GdLa2V2C6 (I4/mmm)

The starting structure is that of La3V2N6 (I4/mmm), with the La on one of its sites replaced by Gd, and N replaced by C.

Method
VASP relaxed the atoms and the lattice in PBE+U, with PBE PAW potentials (C, V_pv, La, Gd), a 520 eV cutoff, Gaussian smearing of 0.1 eV, U = 6 eV on Gd f and 7×7×7 k-points along the computed cell's own vectors. The spins are collinear and spin–orbit coupling is left out, so no moment has an orbital part. An atom's moment is the part within a sphere round it, so the atoms' moments needn't add up to the cell's.

Computing times, on virtual CPUs of a shared Intel Xeon server
Method | k-points | Work | Runs | Total CPU time
PBE+U (VASP) | 7×7×7 | 1 cell of 11 atoms, relaxed | 6 | 62 h
A total includes any relaxation, mostly from another method's geometry, and further runs for band edges, spin states, other properties or references, whose cells and meshes can differ.

The PBE+U formation energy is against the pure elements, each relaxed by the same method, and has no fitted corrections. In a test on known compounds, such values lay typically 0.05 eV per atom from measured enthalpies, and over 0.18 in one case of ten.

Results
Net spin moment of the 11-atom cell: PBE+U gives 6.81 μB
Formation energy: PBE+U gives 0.087 eV/atom
Volume: PBE+U gives 14.72 Å³ per atom

In PBE+U the state given has parallel spins, and no gap or one of under 0.1 eV. Its spins started with sizes of 2.5 μB on V and 7 μB on Gd. The crystal was first relaxed from a start with the spin of Gd opposed to those of the 3d metals, and one other pattern of signs was then tried at that geometry. That ended with much the same moments as the first. An order that wasn't tried may lie lower. The relaxation kept the symmetry of the atoms and their starting spins. Any distortions of under 0.02 Å were then averaged out.

As the formation energy is positive, the crystal is unstable against its elements in this method.

Structure
The crystal is tetragonal, I4/mmm (No. 139), with a = 3.906 Å, c = 21.230 Å. These and the sites are of the conventional cell, and the computed one has 11 atoms.

Element | Site | Position | Spin moment in PBE+U (μB)
C | 8g | 0, 1/2, 0.0805 | −0.03
C | 4e | 0, 0, 0.3115 | −0.01
V | 4e | 0, 0, 0.4006 | 0.00
La | 4e | 0, 0, 0.1829 | −0.01
Gd | 2a | 0, 0, 0 | 6.85